Relaxed structures: Pb3Sn2S3Se2

In Pb3Sn2S3Se2 at 2 GPa, every Pb atom was replaced by Zn, Ge or Cd. Each began in the structure of Pb3Sn2S3Se2, and the atoms and the lattice relaxed at 2 GPa within its symmetry.

Pb3Sn2S3Se2 (R3m), at 2 GPa, relaxed in PBEsol (our DFT code):
{"group": "R3m", "cell": {"a": 4.139, "c": 50.711}, "sites": [["Pb", "3a", 0, 0, 0.1992], ["Pb", "3a", 0, 0, 0.3989], ["Pb", "3a", 0, 0, 0.5987], ["S", "3a", 0, 0, 0.4992], ["S", "3a", 0, 0, 0.6989], ["S", "3a", 0, 0, 0.8989], ["Se", "3a", 0, 0, 0.1014], ["Se", "3a", 0, 0, 0.3013], ["Sn", "3a", 0, 0, 0.0016], ["Sn", "3a", 0, 0, 0.8018]]}

Pb3Sn2S3Se2 (R3m), at 2 GPa, relaxed in N12 (VASP):
{"group": "R3m", "cell": {"a": 4.159, "c": 50.969}, "sites": [["Pb", "3a", 0, 0, 0.4013], ["Pb", "3a", 0, 0, 0.601], ["Pb", "3a", 0, 0, 0.8008], ["S", "3a", 0, 0, 0.1011], ["S", "3a", 0, 0, 0.301], ["S", "3a", 0, 0, 0.5008], ["Se", "3a", 0, 0, 0.6987], ["Se", "3a", 0, 0, 0.8985], ["Sn", "3a", 0, 0, 0.1982], ["Sn", "3a", 0, 0, 0.9985]]}

Pb3Sn2S3Se2 (R3m), at 2 GPa, relaxed in revPBE0 (our DFT code):
{"group": "R3m", "cell": {"a": 4.218, "c": 51.729}, "sites": [["Pb", "3a", 0, 0, 0.4013], ["Pb", "3a", 0, 0, 0.6011], ["Pb", "3a", 0, 0, 0.8008], ["S", "3a", 0, 0, 0.1009], ["S", "3a", 0, 0, 0.3008], ["S", "3a", 0, 0, 0.5006], ["Se", "3a", 0, 0, 0.6988], ["Se", "3a", 0, 0, 0.8986], ["Sn", "3a", 0, 0, 0.1984], ["Sn", "3a", 0, 0, 0.9986]]}

Pb3Sn2S3Se2 (R3m), at 2 GPa, relaxed in HSE06 (our DFT code):
{"group": "R3m", "cell": {"a": 4.191, "c": 51.417}, "sites": [["Pb", "3a", 0, 0, 0.1995], ["Pb", "3a", 0, 0, 0.3992], ["Pb", "3a", 0, 0, 0.599], ["S", "3a", 0, 0, 0.499], ["S", "3a", 0, 0, 0.6988], ["S", "3a", 0, 0, 0.8988], ["Se", "3a", 0, 0, 0.1011], ["Se", "3a", 0, 0, 0.3009], ["Sn", "3a", 0, 0, 0.0017], ["Sn", "3a", 0, 0, 0.802]]}

Pb3Sn2S3Se2 (R3m), at 2 GPa, relaxed in optB88-vdW (CP2K):
{"group": "R3m", "cell": {"a": 4.247, "c": 52.006}, "sites": [["Pb", "3a", 0, 0, 0.1994], ["Pb", "3a", 0, 0, 0.399], ["Pb", "3a", 0, 0, 0.5985], ["S", "3a", 0, 0, 0.4997], ["S", "3a", 0, 0, 0.6993], ["S", "3a", 0, 0, 0.899], ["Se", "3a", 0, 0, 0.1012], ["Se", "3a", 0, 0, 0.3008], ["Sn", "3a", 0, 0, 0.0013], ["Sn", "3a", 0, 0, 0.8017]]}

Zn3Sn2S3Se2 (R3m), at 2 GPa, relaxed in PBEsol (our DFT code):
{"group": "R3m", "cell": {"a": 3.766, "c": 47.084}, "sites": [["S", "3a", 0, 0, 0.5096], ["S", "3a", 0, 0, 0.7059], ["S", "3a", 0, 0, 0.9004], ["Se", "3a", 0, 0, 0.0977], ["Se", "3a", 0, 0, 0.2933], ["Sn", "3a", 0, 0, 0.8034], ["Sn", "3a", 0, 0, 0.9985], ["Zn", "3a", 0, 0, 0.2015], ["Zn", "3a", 0, 0, 0.3972], ["Zn", "3a", 0, 0, 0.5927]]}

Zn3Sn2S3Se2 (R3m), at 2 GPa, relaxed in optB88-vdW (CP2K) (doubtful: it relaxed to a cell whose proportions differ from the given one's by over 8%):
{"group": "R3m", "cell": {"a": 3.862, "c": 52.959}, "sites": [["S", "3a", 0, 0, 0.0932], ["S", "3a", 0, 0, 0.2885], ["S", "3a", 0, 0, 0.4839], ["Se", "3a", 0, 0, 0.7033], ["Se", "3a", 0, 0, 0.8987], ["Sn", "3a", 0, 0, 0.0053], ["Sn", "3a", 0, 0, 0.2006], ["Zn", "3a", 0, 0, 0.413], ["Zn", "3a", 0, 0, 0.6087], ["Zn", "3a", 0, 0, 0.8048]]}

Ge3Sn2S3Se2 (R3m), at 2 GPa, relaxed in PBEsol (our DFT code):
{"group": "R3m", "cell": {"a": 3.898, "c": 48.493}, "sites": [["Ge", "3a", 0, 0, 0.2035], ["Ge", "3a", 0, 0, 0.4002], ["Ge", "3a", 0, 0, 0.5969], ["S", "3a", 0, 0, 0.5039], ["S", "3a", 0, 0, 0.7007], ["S", "3a", 0, 0, 0.8974], ["Se", "3a", 0, 0, 0.0972], ["Se", "3a", 0, 0, 0.294], ["Sn", "3a", 0, 0, 0.0015], ["Sn", "3a", 0, 0, 0.8047]]}

Ge3Sn2S3Se2 (R3m), at 2 GPa, relaxed in r2SCAN (our DFT code):
{"group": "R3m", "cell": {"a": 3.911, "c": 51.162}, "sites": [["Ge", "3a", 0, 0, 0.4009], ["Ge", "3a", 0, 0, 0.5978], ["Ge", "3a", 0, 0, 0.7948], ["S", "3a", 0, 0, 0.1045], ["S", "3a", 0, 0, 0.3014], ["S", "3a", 0, 0, 0.4985], ["Se", "3a", 0, 0, 0.7074], ["Se", "3a", 0, 0, 0.9044], ["Sn", "3a", 0, 0, 0.1937], ["Sn", "3a", 0, 0, 0.9966]]}

Ge3Sn2S3Se2 (R3m), at 2 GPa, relaxed in revPBE0 (our DFT code) (doubtful: it relaxed to a cell whose proportions differ from the given one's by over 8%):
{"group": "R3m", "cell": {"a": 3.915, "c": 52.636}, "sites": [["Ge", "3a", 0, 0, 0.2055], ["Ge", "3a", 0, 0, 0.4026], ["Ge", "3a", 0, 0, 0.5996], ["S", "3a", 0, 0, 0.501], ["S", "3a", 0, 0, 0.6981], ["S", "3a", 0, 0, 0.8951], ["Se", "3a", 0, 0, 0.0951], ["Se", "3a", 0, 0, 0.2921], ["Sn", "3a", 0, 0, 0.004], ["Sn", "3a", 0, 0, 0.8069]]}

Ge3Sn2S3Se2 (R3m), at 2 GPa, relaxed in HSE06 (our DFT code):
{"group": "R3m", "cell": {"a": 3.913, "c": 50.876}, "sites": [["Ge", "3a", 0, 0, 0.4011], ["Ge", "3a", 0, 0, 0.598], ["Ge", "3a", 0, 0, 0.795], ["S", "3a", 0, 0, 0.1043], ["S", "3a", 0, 0, 0.3012], ["S", "3a", 0, 0, 0.4982], ["Se", "3a", 0, 0, 0.7073], ["Se", "3a", 0, 0, 0.9043], ["Sn", "3a", 0, 0, 0.1938], ["Sn", "3a", 0, 0, 0.9968]]}

Ge3Sn2S3Se2 (R3m), at 2 GPa, relaxed in optB88-vdW (CP2K):
{"group": "R3m", "cell": {"a": 3.993, "c": 51.332}, "sites": [["Ge", "3a", 0, 0, 0.2048], ["Ge", "3a", 0, 0, 0.4018], ["Ge", "3a", 0, 0, 0.5988], ["S", "3a", 0, 0, 0.5019], ["S", "3a", 0, 0, 0.699], ["S", "3a", 0, 0, 0.8959], ["Se", "3a", 0, 0, 0.0959], ["Se", "3a", 0, 0, 0.293], ["Sn", "3a", 0, 0, 0.003], ["Sn", "3a", 0, 0, 0.8059]]}

Cd3Sn2S3Se2 (R3m), at 2 GPa, relaxed in PBEsol (our DFT code):
{"group": "R3m", "cell": {"a": 3.958, "c": 47.981}, "sites": [["Cd", "3a", 0, 0, 0.4042], ["Cd", "3a", 0, 0, 0.6014], ["Cd", "3a", 0, 0, 0.7988], ["S", "3a", 0, 0, 0.1008], ["S", "3a", 0, 0, 0.2977], ["S", "3a", 0, 0, 0.4954], ["Se", "3a", 0, 0, 0.7036], ["Se", "3a", 0, 0, 0.9011], ["Sn", "3a", 0, 0, 0.1969], ["Sn", "3a", 0, 0, 0]]}

Cd3Sn2S3Se2 (R3m), at 2 GPa, relaxed in N12 (VASP):
{"group": "R3m", "cell": {"a": 3.967, "c": 48.26}, "sites": [["Cd", "3a", 0, 0, 0.4044], ["Cd", "3a", 0, 0, 0.6017], ["Cd", "3a", 0, 0, 0.7991], ["S", "3a", 0, 0, 0.1005], ["S", "3a", 0, 0, 0.2976], ["S", "3a", 0, 0, 0.4951], ["Se", "3a", 0, 0, 0.7034], ["Se", "3a", 0, 0, 0.9008], ["Sn", "3a", 0, 0, 0.0002], ["Sn", "3a", 0, 0, 0.1972]]}

Cd3Sn2S3Se2 (R3m), at 2 GPa, relaxed in r2SCAN (our DFT code):
{"group": "R3m", "cell": {"a": 3.997, "c": 48.657}, "sites": [["Cd", "3a", 0, 0, 0.2011], ["Cd", "3a", 0, 0, 0.3986], ["Cd", "3a", 0, 0, 0.5959], ["S", "3a", 0, 0, 0.5047], ["S", "3a", 0, 0, 0.7023], ["S", "3a", 0, 0, 0.8993], ["Se", "3a", 0, 0, 0.099], ["Se", "3a", 0, 0, 0.2964], ["Sn", "3a", 0, 0, 0.8029], ["Sn", "3a", 0, 0, 0.9999]]}

Cd3Sn2S3Se2 (R3m), at 2 GPa, relaxed in revPBE0 (our DFT code):
{"group": "R3m", "cell": {"a": 4.011, "c": 49.086}, "sites": [["Cd", "3a", 0, 0, 0.2009], ["Cd", "3a", 0, 0, 0.3984], ["Cd", "3a", 0, 0, 0.5957], ["S", "3a", 0, 0, 0.5048], ["S", "3a", 0, 0, 0.7024], ["S", "3a", 0, 0, 0.8995], ["Se", "3a", 0, 0, 0.0991], ["Se", "3a", 0, 0, 0.2966], ["Sn", "3a", 0, 0, 0.8027], ["Sn", "3a", 0, 0, 0.9998]]}

Cd3Sn2S3Se2 (R3m), at 2 GPa, relaxed in HSE06 (our DFT code):
{"group": "R3m", "cell": {"a": 3.991, "c": 48.735}, "sites": [["Cd", "3a", 0, 0, 0.201], ["Cd", "3a", 0, 0, 0.3985], ["Cd", "3a", 0, 0, 0.5958], ["S", "3a", 0, 0, 0.5047], ["S", "3a", 0, 0, 0.7023], ["S", "3a", 0, 0, 0.8994], ["Se", "3a", 0, 0, 0.099], ["Se", "3a", 0, 0, 0.2965], ["Sn", "3a", 0, 0, 0.8028], ["Sn", "3a", 0, 0, 0.9999]]}

Cd3Sn2S3Se2 (R3m), at 2 GPa, relaxed in optB88-vdW (CP2K):
{"group": "R3m", "cell": {"a": 4.058, "c": 49.346}, "sites": [["Cd", "3a", 0, 0, 0.201], ["Cd", "3a", 0, 0, 0.3986], ["Cd", "3a", 0, 0, 0.5957], ["S", "3a", 0, 0, 0.5051], ["S", "3a", 0, 0, 0.7026], ["S", "3a", 0, 0, 0.8993], ["Se", "3a", 0, 0, 0.0989], ["Se", "3a", 0, 0, 0.2962], ["Sn", "3a", 0, 0, 0.8028], ["Sn", "3a", 0, 0, 0.9997]]}
